Relaxed structures: CuS2

The crystal structure of CuS2 was changed from Pa-3 to Pbca, trigonal prismatic (2H) or Pnnm. The composition was held, and the atoms and the lattice relaxed within each structure's symmetry.

CuS2 (P63/mmc), relaxed in PBE+D3(BJ) (VASP):
{"group": "P6_3/mmc", "cell": {"a": 3.657, "c": 8.985}, "sites": [["Cu", "2c", "1/3", "2/3", 0.25], ["S", "4f", "1/3", "2/3", 0.6288]]}
